Relaxed structures: Li3Bi

In Li3Bi, one Bi atom in 8 was replaced by S, Sb or Te. All runs used one cell of 32 atoms, in which the atoms and the lattice relaxed.

Li3Bi (Fm-3m), relaxed in AM05 (VASP):
{"group": "Fm-3m", "cell": {"a": 6.703}, "sites": [["Bi", "4a", 0, 0, 0], ["Li", "4b", 0, 0, 0.5], ["Li", "8c", 0.25, 0.25, 0.25]]}

Li3Bi (Fm-3m), relaxed in r2SCAN+D4 (VASP):
{"group": "Fm-3m", "cell": {"a": 6.697}, "sites": [["Bi", "4a", 0, 0, 0], ["Li", "4b", 0, 0, 0.5], ["Li", "8c", 0.25, 0.25, 0.25]]}

S substituting for Bi in Li3Bi (Fm-3m), 1 in 8, relaxed in r2SCAN (our DFT code):
{"group": "Fm-3m", "cell": {"a": 13.303}, "sites": [["Bi", "4b", 0, 0, 0.5], ["Bi", "24d", 0, 0.25, 0.25], ["Li", "8c", 0.25, 0.25, 0.25], ["Li", "24e", 0, 0, 0.2695], ["Li", "32f", 0.1181, 0.1181, 0.1181], ["Li", "32f", 0.1294, 0.1294, 0.3706], ["S", "4a", 0, 0, 0]]}

S substituting for Bi in Li3Bi (Fm-3m), 1 in 8, relaxed in PBEsol (our DFT code):
{"group": "Fm-3m", "cell": {"a": 13.2}, "sites": [["Bi", "4b", 0, 0, 0.5], ["Bi", "24d", 0, 0.25, 0.25], ["Li", "8c", 0.25, 0.25, 0.25], ["Li", "24e", 0, 0, 0.2667], ["Li", "32f", 0.118, 0.118, 0.118], ["Li", "32f", 0.1286, 0.1286, 0.3714], ["S", "4a", 0, 0, 0]]}

S substituting for Bi in Li3Bi (Fm-3m), 1 in 8, relaxed in AM05 (VASP):
{"group": "Fm-3m", "cell": {"a": 13.309}, "sites": [["Bi", "4b", 0, 0, 0.5], ["Bi", "24d", 0, 0.25, 0.25], ["Li", "8c", 0.25, 0.25, 0.25], ["Li", "24e", 0, 0, 0.2669], ["Li", "32f", 0.1179, 0.1179, 0.1179], ["Li", "32f", 0.1287, 0.1287, 0.3713], ["S", "4a", 0, 0, 0]]}

S substituting for Bi in Li3Bi (Fm-3m), 1 in 8, relaxed in r2SCAN+D4 (VASP):
{"group": "Fm-3m", "cell": {"a": 13.289}, "sites": [["Bi", "4b", 0, 0, 0.5], ["Bi", "24d", 0, 0.25, 0.25], ["Li", "8c", 0.25, 0.25, 0.25], ["Li", "24e", 0, 0, 0.2691], ["Li", "32f", 0.1179, 0.1179, 0.1179], ["Li", "32f", 0.1292, 0.1292, 0.3708], ["S", "4a", 0, 0, 0]]}

Sb substituting for Bi in Li3Bi (Fm-3m), 1 in 8, relaxed in r2SCAN (our DFT code) (doubtful):
{"group": "Fm-3m", "cell": {"a": 13.363}, "sites": [["Bi", "4b", 0, 0, 0.5], ["Bi", "24d", 0, 0.25, 0.25], ["Li", "8c", 0.25, 0.25, 0.25], ["Li", "24e", 0, 0, 0.2503], ["Li", "32f", 0.1237, 0.1237, 0.1237], ["Li", "32f", 0.1252, 0.1252, 0.3748], ["Sb", "4a", 0, 0, 0]]}

Sb substituting for Bi in Li3Bi (Fm-3m), 1 in 8, relaxed in PBEsol (our DFT code):
{"group": "Fm-3m", "cell": {"a": 13.262}, "sites": [["Bi", "4b", 0, 0, 0.5], ["Bi", "24d", 0, 0.25, 0.25], ["Li", "8c", 0.25, 0.25, 0.25], ["Li", "24e", 0, 0, 0.2502], ["Li", "32f", 0.1237, 0.1237, 0.1237], ["Li", "32f", 0.1251, 0.1251, 0.3749], ["Sb", "4a", 0, 0, 0]]}

Sb substituting for Bi in Li3Bi (Fm-3m), 1 in 8, relaxed in AM05 (VASP):
{"group": "Fm-3m", "cell": {"a": 13.362}, "sites": [["Bi", "4b", 0, 0, 0.5], ["Bi", "24d", 0, 0.25, 0.25], ["Li", "8c", 0.25, 0.25, 0.25], ["Li", "24e", 0, 0, 0.2502], ["Li", "32f", 0.1236, 0.1236, 0.1236], ["Li", "32f", 0.1251, 0.1251, 0.3749], ["Sb", "4a", 0, 0, 0]]}

Sb substituting for Bi in Li3Bi (Fm-3m), 1 in 8, relaxed in r2SCAN+D4 (VASP):
{"group": "Fm-3m", "cell": {"a": 13.351}, "sites": [["Bi", "4b", 0, 0, 0.5], ["Bi", "24d", 0, 0.25, 0.25], ["Li", "8c", 0.25, 0.25, 0.25], ["Li", "24e", 0, 0, 0.2501], ["Li", "32f", 0.1238, 0.1238, 0.1238], ["Li", "32f", 0.1251, 0.1251, 0.3749], ["Sb", "4a", 0, 0, 0]]}

Te substituting for Bi in Li3Bi (Fm-3m), 1 in 8, spin-polarized, relaxed in r2SCAN (our DFT code) (doubtful):
{"group": "Fm-3m", "cell": {"a": 13.43}, "sites": [["Bi", "4b", 0, 0, 0.5], ["Bi", "24d", 0, 0.25, 0.25], ["Li", "8c", 0.25, 0.25, 0.25], ["Li", "24e", 0, 0, 0.2625], ["Li", "32f", 0.1255, 0.1255, 0.1255], ["Li", "32f", 0.1272, 0.1272, 0.3728], ["Te", "4a", 0, 0, 0]]}

Te substituting for Bi in Li3Bi (Fm-3m), 1 in 8, spin-polarized, relaxed in PBEsol (our DFT code):
{"group": "Fm-3m", "cell": {"a": 13.323}, "sites": [["Bi", "4b", 0, 0, 0.5], ["Bi", "24d", 0, 0.25, 0.25], ["Li", "8c", 0.25, 0.25, 0.25], ["Li", "24e", 0, 0, 0.2606], ["Li", "32f", 0.1253, 0.1253, 0.1253], ["Li", "32f", 0.1267, 0.1267, 0.3733], ["Te", "4a", 0, 0, 0]]}

Te substituting for Bi in Li3Bi (Fm-3m), 1 in 8, spin-polarized, relaxed in AM05 (VASP):
{"group": "Fm-3m", "cell": {"a": 13.43}, "sites": [["Bi", "4b", 0, 0, 0.5], ["Bi", "24d", 0, 0.25, 0.25], ["Li", "8c", 0.25, 0.25, 0.25], ["Li", "24e", 0, 0, 0.2605], ["Li", "32f", 0.1253, 0.1253, 0.1253], ["Li", "32f", 0.1267, 0.1267, 0.3733], ["Te", "4a", 0, 0, 0]]}

Te substituting for Bi in Li3Bi (Fm-3m), 1 in 8, spin-polarized, relaxed in r2SCAN+D4 (VASP):
{"group": "Fm-3m", "cell": {"a": 13.416}, "sites": [["Bi", "4b", 0, 0, 0.5], ["Bi", "24d", 0, 0.25, 0.25], ["Li", "8c", 0.25, 0.25, 0.25], ["Li", "24e", 0, 0, 0.2622], ["Li", "32f", 0.1254, 0.1254, 0.1254], ["Li", "32f", 0.1271, 0.1271, 0.3729], ["Te", "4a", 0, 0, 0]]}
